In5Ga2PAs6 (R3m)

The starting structure is that of InAs (F-43m), with 1/7 of the As replaced by P and 2/7 of the In replaced by Ga in one ordered arrangement.

Method
Structure relaxed by PBEsol in the program VASP. Relaxed separately: the machine-learned potential SevenNet-0.

Computing times, on virtual CPUs of a shared server
Method | k-points | One run
PBEsol (VASP) | 7×7×7 | 2.7 min on 8 CPUs
SevenNet-0 | n/a | under 1 s on 1 CPU
One run is the wall time to compute the 14-atom cell from scratch, at fixed geometry with those k-points, plus any analysis of its bands, orbitals and charges, which differs between methods.

The formation energy's elemental references include orthorhombic P.

Structure
The crystal is trigonal (R3m). Its primitive cell in extended XYZ format, in Å:
14
Lattice="-2.1002 3.6377 0 -2.1002 -3.6377 0 2.1002 -1.2126 24.0503" pbc="T T T"
P 0 -2.425 17.227
Ga -2.1 -1.213 5.879
Ga 0 0 2.679
As 0 0 0.227
As 0 0 20.715
As -2.1 -1.213 13.771
As 0 0 10.203
As -2.1 1.213 6.62
As -2.1 -1.213 3.418
In 0 0 23.34
In 0 -2.425 19.772
In -2.1 -1.213 16.401
In 0 0 12.828
In -2.1 1.213 9.259

Ga has 4 As at 2.45 to 2.54 Å.

Stability
At 0 K, SevenNet-0 finds no imaginary vibration in a supercell of 56 atoms.

Properties
Method | Formation energy (eV/atom) | Volume per atom (Å³) | Bulk modulus (GPa)
PBEsol | −0.208 | 26.25 | n/a
SevenNet-0 | −0.246 | 27.44 | 48

It has no band gap in PBEsol.